CuBSeS (I212121)

CuBSeS was built from CuBSe2 (I-42d) by making a 1 + 1 superlattice of Se and S (001) planes.

Structure relaxed by HSE06 in the program VASP. Also run on that structure: G0W0@r2SCAN (VASP). Relaxed separately: r2SCAN (VASP).

Computing times, on virtual CPUs of a shared Intel Xeon server
Method | k-points | One run
HSE06 (VASP) | 3×3×3 | not given
r2SCAN (VASP) | 5×5×5 | not given
rSCAN (GPAW) | 5×5×5 | 3.2 min on 2 CPUs
TASK (VASP) | 5×5×5 | not given
B3LYP (VASP) | 3×3×3 | not given
G0W0@r2SCAN (VASP) | 3×3×3 | not given
evGW0@PBEsol (VASP) | 3×3×3 | not given
One run is the wall time to compute the 8-atom cell from scratch, at fixed geometry with those k-points, plus any analysis of its bands, orbitals and charges, which differs between methods. Semilocal runs correct the energies, forces and stresses of HSE06 (VASP) for a coarse k-mesh, and a single run's time leaves them out.

The G0W0@r2SCAN gap is rough, as its basis and k-mesh aren't fully converged. The formation energy's elemental references include the S8 molecule. Optical values are for the mean permittivity over polarisations, from direct transitions, broadened by 0.1 eV or more, and lack excitons, local fields and phonons. They have a k-mesh of their own (10×10×10), which can leave them a few per cent off. For G0W0@r2SCAN they come from the transitions of r2SCAN, all moved by the difference between the direct gaps, which can jump by a few tenths of an eV where that gap changes its k-point or its bands. For HSE06 they come from its own bands, often on a coarser mesh. The onset of absorption is not the band gap. In tests on known crystals, it was typically 23% too low in PBEsol and 8% too low in r2SCAN, but 9% too high with the hybrid HSE06. In tests on transparent crystals, the index at 589 nm was typically 11% too high in PBEsol and 6% too high in r2SCAN, and 3 or 4% off with the hybrid HSE06. The HSE06 k-mesh is coarse, which can put its gap about 0.05 eV off.

data_CuBSeS
_symmetry_space_group_name_H-M 'I212121'
_symmetry_Int_Tables_number 24
_cell_length_a 5.072
_cell_length_b 5.283
_cell_length_c 9.249
_cell_angle_alpha 90
_cell_angle_beta 90
_cell_angle_gamma 90
loop_
_atom_site_label
_atom_site_fract_x
_atom_site_fract_y
_atom_site_fract_z
B1 0 0.25 0.8821
Cu1 0 0.25 0.3911
S1 0.25 0.0649 0
Se1 0.704 0 0.25

Property | Method and value
Band gap (eV) | HSE06 gives 2.58, G0W0@r2SCAN gives 2.24, r2SCAN gives 1.85
Formation energy (eV/atom) | HSE06 gives −0.342, r2SCAN gives −0.315
Volume per atom (Å³) | HSE06 gives 15.49, r2SCAN gives 15.41
Onset of strong absorption (10 per μm), in eV | HSE06 gives 3.90, G0W0@r2SCAN gives 3.29, r2SCAN gives 2.94
Reflectance at 589 nm (%) | HSE06 gives 21.9, G0W0@r2SCAN gives 25.7, r2SCAN gives 27.9

In HSE06 the gap is direct; the valence edge is mainly Cu d and S p. The self-consistent evGW0@PBEsol in the program VASP gives a band gap of 2.30 eV.

At 0 K, PBEsol in the program VASP finds no imaginary vibration at the zone centre.